Relaxed structures: FeGaIn

In FeGaIn, the spins of the Fe atoms were started parallel, alternating in sign from one plane of Fe to the next, or absent. Indices refer to the conventional cell of the ordered crystal (Pmmm). On the tetragonal axes of the simpler crystal in which In and Ga aren't told apart, (001) is of the type {100}, (010) is of the type {100} and (100) is of the type {001}. The atoms, the lattice and the sizes of the moments relaxed in each state.

FeGaIn (Pmmm), spins ferromagnetic, relaxed in PBEsol (VASP):
{"group": "Pmmm", "cell": {"a": 2.788, "b": 4.021, "c": 4.468}, "sites": [["Fe", "1a", 0, 0, 0], ["Ga", "1f", 0.5, 0.5, 0], ["In", "1d", 0.5, 0, 0.5]]}

FeGaIn (Pmmm), spins alternating (001) planes, relaxed in PBEsol (VASP):
{"group": "Pmmm", "cell": {"a": 2.754, "b": 4.065, "c": 4.525}, "sites": [["Fe", "1a", 0, 0, 0], ["Ga", "1f", 0.5, 0.5, 0], ["In", "1d", 0.5, 0, 0.5]]}

FeGaIn (Pmmm), spins alternating (010) planes, relaxed in PBEsol (VASP):
{"group": "Pmmm", "cell": {"a": 2.77, "b": 4.045, "c": 4.499}, "sites": [["Fe", "1a", 0, 0, 0], ["Ga", "1f", 0.5, 0.5, 0], ["In", "1d", 0.5, 0, 0.5]]}

FeGaIn (Pmmm), spins alternating (100) planes, relaxed in PBEsol (VASP):
{"group": "Pmmm", "cell": {"a": 2.795, "b": 4.015, "c": 4.456}, "sites": [["Fe", "1a", 0, 0, 0], ["Ga", "1f", 0.5, 0.5, 0], ["In", "1d", 0.5, 0, 0.5]]}

FeGaIn (Pmmm), no spin, relaxed in PBEsol (VASP):
{"group": "Pmmm", "cell": {"a": 2.794, "b": 4.016, "c": 4.455}, "sites": [["Fe", "1a", 0, 0, 0], ["Ga", "1f", 0.5, 0.5, 0], ["In", "1d", 0.5, 0, 0.5]]}
